Relaxed structures: YSc2Al

In YSc2Al, one Al atom in 8 was replaced by In, Sn or Pb. All runs used one cell of 32 atoms, in which the atoms and the lattice relaxed.

YSc2Al (P4mm), relaxed in r2SCAN+rVV10:
{"group": "P4mm", "cell": {"a": 3.361, "c": 8.542}, "sites": [["Al", "1b", 0.5, 0.5, 0.7603], ["Sc", "1a", 0, 0, 0.5544], ["Sc", "1b", 0.5, 0.5, 0.2943], ["Y", "1a", 0, 0, 0.9988]]}

YSc2Al (P4mm), relaxed in HSE06:
{"group": "P4mm", "cell": {"a": 3.409, "c": 8.411}, "sites": [["Al", "1b", 0.5, 0.5, 0.7595], ["Sc", "1a", 0, 0, 0.5542], ["Sc", "1b", 0.5, 0.5, 0.2961], ["Y", "1a", 0, 0, 0.9979]]}

In substituting for Al in YSc2Al (P4mm), 1 in 8, relaxed in r2SCAN:
{"group": "I4mm", "cell": {"a": 9.605, "c": 17.029}, "sites": [["Al", "2a", 0, 0, 0.6206], ["Al", "4b", 0, 0.5, 0.1196], ["Al", "8c", 0.2495, 0.2495, 0.6202], ["In", "2a", 0, 0, 0.1213], ["Sc", "2a", 0, 0, 0.352], ["Sc", "2a", 0, 0, 0.8525], ["Sc", "4b", 0, 0.5, 0.3527], ["Sc", "8c", 0.2499, 0.2499, 0.3523], ["Sc", "8d", 0, 0.2502, 0.7229], ["Sc", "8d", 0, 0.2551, 0.2243], ["Y", "8d", 0, 0.2493, 0.5011], ["Y", "8d", 0, 0.2528, 0.9987]]}

In substituting for Al in YSc2Al (P4mm), 1 in 8, relaxed in PBEsol:
{"group": "I4mm", "cell": {"a": 9.404, "c": 17.021}, "sites": [["Al", "2a", 0, 0, 0.6197], ["Al", "4b", 0, 0.5, 0.1188], ["Al", "8c", 0.2493, 0.2493, 0.6193], ["In", "2a", 0, 0, 0.1206], ["Sc", "2a", 0, 0, 0.3531], ["Sc", "2a", 0, 0, 0.8535], ["Sc", "4b", 0, 0.5, 0.354], ["Sc", "8c", 0.2498, 0.2498, 0.3535], ["Sc", "8d", 0, 0.2501, 0.7243], ["Sc", "8d", 0, 0.2549, 0.2257], ["Y", "8d", 0, 0.2494, 0.4993], ["Y", "8d", 0, 0.2524, 0.9971]]}

In substituting for Al in YSc2Al (P4mm), 1 in 8, relaxed in r2SCAN+rVV10:
{"group": "I4mm", "cell": {"a": 9.57, "c": 16.996}, "sites": [["Al", "2a", 0, 0, 0.6205], ["Al", "4b", 0, 0.5, 0.1195], ["Al", "8c", 0.2495, 0.2495, 0.6201], ["In", "2a", 0, 0, 0.1211], ["Sc", "2a", 0, 0, 0.3523], ["Sc", "2a", 0, 0, 0.8527], ["Sc", "4b", 0, 0.5, 0.3529], ["Sc", "8c", 0.2499, 0.2499, 0.3526], ["Sc", "8d", 0, 0.2501, 0.7232], ["Sc", "8d", 0, 0.2549, 0.2245], ["Y", "8d", 0, 0.2494, 0.5007], ["Y", "8d", 0, 0.2527, 0.9983]]}

In substituting for Al in YSc2Al (P4mm), 1 in 8, relaxed in HSE06:
{"group": "I4mm", "cell": {"a": 9.703, "c": 16.745}, "sites": [["Al", "2a", 0, 0, 0.6209], ["Al", "4b", 0, 0.5, 0.1198], ["Al", "8c", 0.25, 0.25, 0.6205], ["In", "2a", 0, 0, 0.1214], ["Sc", "2a", 0, 0, 0.3521], ["Sc", "2a", 0, 0, 0.8523], ["Sc", "4b", 0, 0.5, 0.3512], ["Sc", "8c", 0.25, 0.25, 0.3516], ["Sc", "8d", 0, 0.2505, 0.7233], ["Sc", "8d", 0, 0.2559, 0.2249], ["Y", "8d", 0, 0.2496, 0.5014], ["Y", "8d", 0, 0.253, 0.9984]]}

Sn substituting for Al in YSc2Al (P4mm), 1 in 8, relaxed in r2SCAN:
{"group": "I4mm", "cell": {"a": 9.556, "c": 17.184}, "sites": [["Al", "2a", 0, 0, 0.6207], ["Al", "4b", 0, 0.5, 0.1192], ["Al", "8c", 0.2468, 0.2468, 0.6199], ["Sc", "2a", 0, 0, 0.3528], ["Sc", "2a", 0, 0, 0.8518], ["Sc", "4b", 0, 0.5, 0.3529], ["Sc", "8c", 0.2494, 0.2494, 0.3525], ["Sc", "8d", 0, 0.2509, 0.7235], ["Sc", "8d", 0, 0.2549, 0.2239], ["Sn", "2a", 0, 0, 0.12], ["Y", "8d", 0, 0.2495, 0.5011], ["Y", "8d", 0, 0.253, 0.9991]]}

Sn substituting for Al in YSc2Al (P4mm), 1 in 8, relaxed in PBEsol:
{"group": "I4mm", "cell": {"a": 9.388, "c": 17.06}, "sites": [["Al", "2a", 0, 0, 0.62], ["Al", "4b", 0, 0.5, 0.1186], ["Al", "8c", 0.247, 0.247, 0.6193], ["Sc", "2a", 0, 0, 0.3536], ["Sc", "2a", 0, 0, 0.8526], ["Sc", "4b", 0, 0.5, 0.3541], ["Sc", "8c", 0.2496, 0.2496, 0.3534], ["Sc", "8d", 0, 0.2508, 0.7247], ["Sc", "8d", 0, 0.2549, 0.2254], ["Sn", "2a", 0, 0, 0.1197], ["Y", "8d", 0, 0.2496, 0.4992], ["Y", "8d", 0, 0.2525, 0.9974]]}

Sn substituting for Al in YSc2Al (P4mm), 1 in 8, relaxed in r2SCAN+rVV10:
{"group": "I4mm", "cell": {"a": 9.535, "c": 17.098}, "sites": [["Al", "2a", 0, 0, 0.6207], ["Al", "4b", 0, 0.5, 0.1193], ["Al", "8c", 0.2469, 0.2469, 0.6199], ["Sc", "2a", 0, 0, 0.3529], ["Sc", "2a", 0, 0, 0.852], ["Sc", "4b", 0, 0.5, 0.3531], ["Sc", "8c", 0.2494, 0.2494, 0.3526], ["Sc", "8d", 0, 0.2509, 0.7237], ["Sc", "8d", 0, 0.2548, 0.2242], ["Sn", "2a", 0, 0, 0.1199], ["Y", "8d", 0, 0.2495, 0.5007], ["Y", "8d", 0, 0.2529, 0.9986]]}

Sn substituting for Al in YSc2Al (P4mm), 1 in 8, relaxed in HSE06:
{"group": "I4mm", "cell": {"a": 9.734, "c": 16.617}, "sites": [["Al", "2a", 0, 0, 0.6222], ["Al", "4b", 0, 0.5, 0.1197], ["Al", "8c", 0.2472, 0.2472, 0.6209], ["Sc", "2a", 0, 0, 0.3517], ["Sc", "2a", 0, 0, 0.8512], ["Sc", "4b", 0, 0.5, 0.3505], ["Sc", "8c", 0.249, 0.249, 0.3511], ["Sc", "8d", 0, 0.2523, 0.7245], ["Sc", "8d", 0, 0.2561, 0.2247], ["Sn", "2a", 0, 0, 0.1207], ["Y", "8d", 0, 0.2497, 0.5014], ["Y", "8d", 0, 0.2531, 0.9981]]}

Pb substituting for Al in YSc2Al (P4mm), 1 in 8, relaxed in r2SCAN:
{"group": "I4mm", "cell": {"a": 9.641, "c": 16.954}, "sites": [["Al", "2a", 0, 0, 0.6214], ["Al", "4b", 0, 0.5, 0.1194], ["Al", "8c", 0.2462, 0.2462, 0.6204], ["Pb", "2a", 0, 0, 0.1211], ["Sc", "2a", 0, 0, 0.3521], ["Sc", "2a", 0, 0, 0.8516], ["Sc", "4b", 0, 0.5, 0.3526], ["Sc", "8c", 0.2494, 0.2494, 0.352], ["Sc", "8d", 0, 0.2511, 0.7239], ["Sc", "8d", 0, 0.2574, 0.2247], ["Y", "8d", 0, 0.2493, 0.5008], ["Y", "8d", 0, 0.2542, 0.9979]]}

Pb substituting for Al in YSc2Al (P4mm), 1 in 8, relaxed in PBEsol:
{"group": "I4mm", "cell": {"a": 9.42, "c": 17.02}, "sites": [["Al", "2a", 0, 0, 0.6202], ["Al", "4b", 0, 0.5, 0.1184], ["Al", "8c", 0.2461, 0.2461, 0.6193], ["Pb", "2a", 0, 0, 0.1205], ["Sc", "2a", 0, 0, 0.3532], ["Sc", "2a", 0, 0, 0.8528], ["Sc", "4b", 0, 0.5, 0.3542], ["Sc", "8c", 0.2495, 0.2495, 0.3533], ["Sc", "8d", 0, 0.2508, 0.725], ["Sc", "8d", 0, 0.2575, 0.2261], ["Y", "8d", 0, 0.2494, 0.499], ["Y", "8d", 0, 0.2538, 0.9966]]}

Pb substituting for Al in YSc2Al (P4mm), 1 in 8, relaxed in r2SCAN+rVV10:
{"group": "I4mm", "cell": {"a": 9.601, "c": 16.928}, "sites": [["Al", "2a", 0, 0, 0.6212], ["Al", "4b", 0, 0.5, 0.1192], ["Al", "8c", 0.2462, 0.2462, 0.6202], ["Pb", "2a", 0, 0, 0.1209], ["Sc", "2a", 0, 0, 0.3524], ["Sc", "2a", 0, 0, 0.852], ["Sc", "4b", 0, 0.5, 0.3528], ["Sc", "8c", 0.2494, 0.2494, 0.3523], ["Sc", "8d", 0, 0.251, 0.7242], ["Sc", "8d", 0, 0.2573, 0.2249], ["Y", "8d", 0, 0.2494, 0.5005], ["Y", "8d", 0, 0.2542, 0.9976]]}

Pb substituting for Al in YSc2Al (P4mm), 1 in 8, relaxed in HSE06:
{"group": "I4mm", "cell": {"a": 9.787, "c": 16.501}, "sites": [["Al", "2a", 0, 0, 0.623], ["Al", "4b", 0, 0.5, 0.1196], ["Al", "8c", 0.2468, 0.2468, 0.6213], ["Pb", "2a", 0, 0, 0.1216], ["Sc", "2a", 0, 0, 0.3514], ["Sc", "2a", 0, 0, 0.8511], ["Sc", "4b", 0, 0.5, 0.3504], ["Sc", "8c", 0.2491, 0.2491, 0.3507], ["Sc", "8d", 0, 0.2525, 0.725], ["Sc", "8d", 0, 0.2586, 0.2255], ["Y", "8d", 0, 0.2494, 0.5013], ["Y", "8d", 0, 0.2543, 0.9968]]}
